Relaxed structures: V2Al3

One point defect at a time was put into V2Al3: Al vacancy (12-fold site); V-on-Al antisite (14-fold site). The perfect cell has 30 atoms. Its lattice was held, and the atoms relaxed.

A neutral Al vacancy (12-fold site) in V2Al3 (C2/m), 30-atom cell, relaxed in r2SCAN:
{"group": "C2/m", "cell": {"a": 9.283, "b": 10.132, "c": 9.147, "beta": 91.56}, "sites": [["Al", "2d", 0, 0.5, 0.5], ["Al", "4g", 0, 0.3208, 0], ["Al", "4h", 0, 0.156, 0.5], ["Al", "4i", 0.1019, 0.5, 0.798], ["Al", "4i", 0.123, 0, 0.2957], ["Al", "8j", 0.1068, 0.3248, 0.295], ["Al", "8j", 0.1077, 0.1492, 0.8042], ["V", "4i", 0.1789, 0.5, 0.0827], ["V", "4i", 0.2068, 0, 0.5856], ["V", "8j", 0.1886, 0.3293, 0.5827], ["V", "8j", 0.2008, 0.162, 0.0828]]}

A neutral Al vacancy (12-fold site) in V2Al3 (C2/m), 30-atom cell, relaxed in PBEsol:
{"group": "C2/m", "cell": {"a": 9.305, "b": 10.04, "c": 9.145, "beta": 91.62}, "sites": [["Al", "2d", 0, 0.5, 0.5], ["Al", "4g", 0, 0.3198, 0], ["Al", "4h", 0, 0.1544, 0.5], ["Al", "4i", 0.1018, 0.5, 0.7976], ["Al", "4i", 0.1252, 0, 0.2947], ["Al", "8j", 0.1076, 0.3241, 0.2945], ["Al", "8j", 0.1087, 0.1479, 0.8045], ["V", "4i", 0.1781, 0.5, 0.0819], ["V", "4i", 0.2087, 0, 0.5849], ["V", "8j", 0.1887, 0.3288, 0.5822], ["V", "8j", 0.2018, 0.1618, 0.0818]]}

A neutral V-on-Al antisite (14-fold site) in V2Al3 (C2/m), 30-atom cell, relaxed in r2SCAN:
30
Lattice="0.1329 5.0658 4.6397 0.1329 -5.0658 4.6397 9.1472 0 -0.0132" pbc="T T T"
Al 6.474 -0.049 0.989
V 8.418 -1.689 1.835
V 3.839 -0.013 1.85
V 8.426 1.737 1.818
V 0.868 0.009 2.838
V 5.461 1.713 2.814
V 5.429 -1.689 2.867
V 7.302 3.377 3.522
Al 7.397 -3.411 3.616
Al 7.397 0.034 3.616
Al 2.809 1.71 3.619
Al 2.806 -1.689 3.651
Al 4.695 -3.411 4.648
Al 0.155 -1.689 4.617
Al 4.695 0.034 4.648
Al 9.246 1.753 4.607
Al 9.246 5.001 4.607
Al 4.703 3.377 4.654
Al 2.031 -3.425 5.629
Al 6.611 -1.689 5.608
Al 2.031 0.048 5.629
Al 6.607 1.738 5.628
Al 2.028 3.377 5.69
V 3.984 -1.689 6.449
V 8.558 -0.049 6.458
V 3.972 1.701 6.489
V 1.045 -1.689 7.396
V 5.594 -0.024 7.454
V 1.001 1.679 7.478
Al 2.942 -0.022 8.259

A neutral V-on-Al antisite (14-fold site) in V2Al3 (C2/m), 30-atom cell, relaxed in PBEsol:
30
Lattice="0.1355 5.02 4.6507 0.1355 -5.02 4.6507 9.1448 0 -0.008" pbc="T T T"
Al 6.478 -0.061 1.002
V 8.423 1.724 1.841
V 8.42 -1.673 1.864
V 3.848 -0.014 1.869
V 0.867 0.009 2.842
V 5.461 1.695 2.813
V 5.429 -1.673 2.879
V 7.291 3.347 3.518
Al 7.395 -3.381 3.626
Al 7.395 0.035 3.626
Al 2.807 1.699 3.614
Al 2.806 -1.673 3.657
Al 0.159 -1.673 4.634
Al 9.238 1.755 4.617
Al 9.238 4.938 4.617
Al 4.697 -3.388 4.664
Al 4.697 0.042 4.664
Al 4.707 3.347 4.663
Al 2.034 -3.405 5.647
Al 6.614 -1.673 5.63
Al 2.034 0.058 5.647
Al 6.613 1.734 5.653
Al 2.034 3.347 5.718
V 3.989 -1.673 6.469
V 8.559 -0.051 6.492
V 3.984 1.687 6.52
V 1.052 -1.673 7.39
V 5.596 -0.022 7.464
V 1.002 1.664 7.493
Al 2.943 -0.026 8.265
